Relaxed structures: Ti2N

In Ti2N, every Ti atom was replaced by V, Mo or Ru. Each began in the structure of Ti2N, and the atoms and the lattice relaxed within its symmetry.

V2N (R-3m), unstable to distortion according to a learned potential, relaxed in PBEsol (Quantum ESPRESSO):
{"group": "R-3m", "cell": {"a": 2.826, "c": 13.416}, "sites": [["N", "3a", 0, 0, 0], ["V", "6c", 0, 0, 0.2506]]}

Ru2N (R-3m), relaxed in PBEsol (Quantum ESPRESSO):
{"group": "R-3m", "cell": {"a": 2.72, "c": 15.141}, "sites": [["N", "3a", 0, 0, 0], ["Ru", "6c", 0, 0, 0.24]]}

Mo2N (R-3m), held on the lattice of Ti2N, relaxed in PBEsol (Quantum ESPRESSO):
{"group": "R-3m", "cell": {"a": 2.99, "c": 14.158}, "sites": [["Mo", "6c", 0, 0, 0.2441], ["N", "3a", 0, 0, 0]]}
